Relaxed structures: Mo2STe3

The amount of Bi in Mo2STe3 was varied, by putting it in place of one Te atom (site 3 of 3) in cells of 24 and 12 atoms. In each cell the atoms and the lattice relaxed.

Mo2STe3 (Imm2), relaxed in r2SCAN+rVV10 (VASP):
{"group": "Imm2", "cell": {"a": 3.443, "b": 28.283, "c": 5.937}, "sites": [["Mo", "2a", 0, 0, 0.6626], ["Mo", "2b", 0, 0.5, 0.6663], ["Mo", "4d", 0, 0.2499, 0.3359], ["S", "4d", 0, 0.3002, 0.6677], ["Te", "4d", 0, 0.0654, 0.3297], ["Te", "4d", 0, 0.1833, 0.6705], ["Te", "4d", 0, 0.4354, 0.3318]]}

Mo2STe3 (Imm2), relaxed in rev-vdW-DF2 (VASP):
{"group": "Imm2", "cell": {"a": 3.436, "b": 27.998, "c": 5.92}, "sites": [["Mo", "2a", 0, 0, 0.338], ["Mo", "2b", 0, 0.5, 0.333], ["Mo", "4d", 0, 0.2498, 0.6641], ["S", "4d", 0, 0.3013, 0.3324], ["Te", "4d", 0, 0.0669, 0.6706], ["Te", "4d", 0, 0.1822, 0.3292], ["Te", "4d", 0, 0.4342, 0.6681]]}

Bi substituting for Te (site 3 of 3) in Mo2STe3 (Imm2), 8.33% Bi, relaxed in r2SCAN+rVV10 (VASP):
24
Lattice="-3.4255 -0.0252 -5.9213 -3.4275 0.0254 5.9224 1.7126 14.2777 3.0234" pbc="T T T"
Te -3.425 1.802 -3.955
S -3.427 5.692 -1.951
Te -3.419 9.006 -1.952
Mo -3.426 0.013 -1.921
Te -5.14 1.887 -0.987
Te -1.714 1.889 -0.987
Mo -1.713 7.111 -0.96
Te -1.713 12.499 -0.916
Mo -5.06 0.044 0.972
Mo -1.793 0.044 0.971
Te -5.141 5.235 1.024
Te -1.711 5.232 1.028
S -5.139 8.549 0.998
S -1.713 8.548 0.996
Te -3.427 1.905 1.989
Mo -3.426 7.131 1.998
Mo 0 7.133 1.999
Te -3.421 12.436 2.04
Te -0.009 12.435 2.04
Mo -3.43 0.056 3.958
S -3.425 5.717 3.97
Te -3.433 9.03 3.969
Mo -1.713 7.144 4.96
Bi -1.715 12.214 5.046

Bi substituting for Te (site 3 of 3) in Mo2STe3 (Imm2), 16.7% Bi, spin-polarized, relaxed in r2SCAN+rVV10 (VASP):
12
Lattice="-3.4002 0 0 0 -0.0515 -5.9201 1.7001 -14.4746 -3.0845" pbc="T T T"
Mo 0 -14.431 -7.886
Te -1.7 -12.563 -6.971
Mo -1.7 -7.308 -7.047
S -1.7 -8.717 -5.072
Te -1.7 -5.393 -5.093
Mo -1.7 -14.426 -5.046
Mo 0 -7.283 -4.087
Te 0 -12.596 -4.01
Bi 0 -2.119 -3.821
Te 0 -9.163 -2.097
S 0 -5.841 -2.137
Te -1.7 -1.766 -0.885

Bi substituting for Te (site 3 of 3) in Mo2STe3 (Imm2), 16.7% Bi, spin-polarized, relaxed in rev-vdW-DF2 (VASP):
12
Lattice="-3.4048 0 0 0 -0.056 -5.8881 1.7024 -14.3618 -3.0797" pbc="T T T"
Mo 0 -14.324 -7.826
Mo -1.702 -7.256 -7.025
Te -1.702 -12.429 -6.938
S -1.702 -8.682 -5.057
Te -1.702 -5.328 -5.079
Mo -1.702 -14.311 -5.039
Mo 0 -7.234 -4.08
Te 0 -12.471 -3.987
Bi 0 -2.139 -3.792
Te 0 -9.121 -2.096
S 0 -5.771 -2.141
Te -1.702 -1.774 -0.881
